Relaxed structures: C16H8F2N2O2

In C16H8F2N2O2, every O atom was replaced by S, Se or Te. Each began in the structure of C16H8F2N2O2, and the atoms and the lattice relaxed within its symmetry.

C16H8F2N2O2 (P21/c), relaxed in rVV10:
{"group": "P2_1/c", "cell": {"a": 8.071, "b": 6.113, "c": 12.143, "beta": 102.22}, "sites": [["C", "4e", 0.1387, 0.7177, 0.9163], ["C", "4e", 0.1392, 0.7228, 0.0318], ["C", "4e", 0.2162, 0.5586, 0.8628], ["C", "4e", 0.2219, 0.555, 0.0996], ["C", "4e", 0.2978, 0.1079, 0.4326], ["C", "4e", 0.3009, 0.111, 0.55], ["C", "4e", 0.3989, 0.1976, 0.0965], ["C", "4e", 0.4508, 0.0921, 0.9983], ["F", "4e", 0.056, 0.6164, 0.3503], ["H", "4e", 0.0743, 0.6458, 0.5658], ["H", "4e", 0.2142, 0.5644, 0.7731], ["H", "4e", 0.2253, 0.553, 0.1898], ["H", "4e", 0.4186, 0.2016, 0.8262], ["N", "4e", 0.385, 0.2134, 0.9031], ["O", "4e", 0.4368, 0.1289, 0.1957]]}

C16H8F2N2O2 (P21/c), relaxed in r2SCAN+D3(BJ):
{"group": "P2_1/c", "cell": {"a": 8.128, "b": 6.077, "c": 12.127, "beta": 102.12}, "sites": [["C", "4e", 0.1408, 0.7151, 0.9167], ["C", "4e", 0.1409, 0.7197, 0.0316], ["C", "4e", 0.2186, 0.5569, 0.8636], ["C", "4e", 0.2232, 0.5527, 0.0991], ["C", "4e", 0.3, 0.1088, 0.4331], ["C", "4e", 0.3024, 0.1123, 0.5498], ["C", "4e", 0.3997, 0.1968, 0.0964], ["C", "4e", 0.4516, 0.092, 0.9983], ["F", "4e", 0.059, 0.622, 0.3519], ["H", "4e", 0.0756, 0.6497, 0.5652], ["H", "4e", 0.2169, 0.5635, 0.7744], ["H", "4e", 0.2262, 0.5501, 0.1888], ["H", "4e", 0.4201, 0.201, 0.8277], ["N", "4e", 0.3867, 0.2134, 0.9039], ["O", "4e", 0.4366, 0.1284, 0.1944]]}

C16H8F2N2S2 (P21/c), relaxed in r2SCAN+D3(BJ):
{"group": "P2_1/c", "cell": {"a": 8.048, "b": 6.076, "c": 14.136, "beta": 102.29}, "sites": [["C", "4e", 0.1312, 0.7096, 0.918], ["C", "4e", 0.138, 0.7239, 0.0173], ["C", "4e", 0.2047, 0.5438, 0.8737], ["C", "4e", 0.2206, 0.56, 0.0771], ["C", "4e", 0.2906, 0.1159, 0.4356], ["C", "4e", 0.2968, 0.1117, 0.5363], ["C", "4e", 0.3938, 0.2012, 0.0786], ["C", "4e", 0.4488, 0.0925, 0.9984], ["F", "4e", 0.0475, 0.6305, 0.361], ["H", "4e", 0.0778, 0.6396, 0.5457], ["H", "4e", 0.1964, 0.5427, 0.7964], ["H", "4e", 0.2276, 0.564, 0.1544], ["H", "4e", 0.4055, 0.1634, 0.8494], ["N", "4e", 0.3811, 0.2047, 0.915], ["S", "4e", 0.4328, 0.1195, 0.1934]]}

C16H8F2N2Te2 (P21/c), relaxed in r2SCAN+D3(BJ):
{"group": "P2_1/c", "cell": {"a": 8.78, "b": 5.893, "c": 14.606, "beta": 103.39}, "sites": [["C", "4e", 0.1027, 0.6732, 0.9117], ["C", "4e", 0.1282, 0.7108, 0.0082], ["C", "4e", 0.1665, 0.005, 0.3721], ["C", "4e", 0.2241, 0.5644, 0.0697], ["C", "4e", 0.2665, 0.1457, 0.4356], ["C", "4e", 0.2991, 0.1134, 0.5343], ["C", "4e", 0.4146, 0.2211, 0.0758], ["C", "4e", 0.4473, 0.0925, 0.0012], ["F", "4e", 0.0074, 0.6806, 0.3534], ["H", "4e", 0.0691, 0.6509, 0.5341], ["H", "4e", 0.1412, 0.0299, 0.2968], ["H", "4e", 0.2365, 0.5854, 0.1446], ["H", "4e", 0.3475, 0.1053, 0.8545], ["N", "4e", 0.354, 0.1745, 0.9186], ["Te", "4e", 0.4795, 0.7174, 0.2802]]}
